Relaxed structures: TiNbGe4

Biaxial strain was applied to TiNbGe4 in the (001) plane. Positive strain is tensile. Indices refer to the conventional cell of the ordered crystal (F222). The atoms and the rest of the lattice relaxed, so that the only stress is the imposed one.

TiNbGe4 (F222), -1.5% biaxial strain in the (001) plane, relaxed in PBE (GPAW):
{"group": "F222", "cell": {"a": 4.977, "b": 8.57, "c": 8.943}, "sites": [["Ge", "8f", 0, 0.1653, 0], ["Ge", "8i", 0.25, 0.0889, 0.25], ["Nb", "4b", 0, 0, 0.5], ["Ti", "4d", 0.25, 0.25, 0.75]]}

TiNbGe4 (F222), -3% biaxial strain in the (001) plane, relaxed in PBE (GPAW):
{"group": "F222", "cell": {"a": 4.901, "b": 8.439, "c": 9.009}, "sites": [["Ge", "8f", 0, 0.1649, 0], ["Ge", "8i", 0.25, 0.0891, 0.25], ["Nb", "4b", 0, 0, 0.5], ["Ti", "4d", 0.25, 0.25, 0.75]]}

TiNbGe4 (F222), -4.5% biaxial strain in the (001) plane, relaxed in PBE (GPAW):
{"group": "F222", "cell": {"a": 4.826, "b": 8.309, "c": 9.116}, "sites": [["Ge", "8f", 0, 0.1645, 0], ["Ge", "8i", 0.25, 0.0893, 0.25], ["Nb", "4b", 0, 0, 0.5], ["Ti", "4d", 0.25, 0.25, 0.75]]}

TiNbGe4 (F222), -4.5% biaxial strain in the (001) plane, other dimensions held, relaxed in PBE (GPAW):
{"group": "F222", "cell": {"a": 4.826, "b": 8.309, "c": 8.886}, "sites": [["Ge", "8f", 0, 0.165, 0], ["Ge", "8i", 0.25, 0.0889, 0.25], ["Nb", "4b", 0, 0, 0.5], ["Ti", "4d", 0.25, 0.25, 0.75]]}
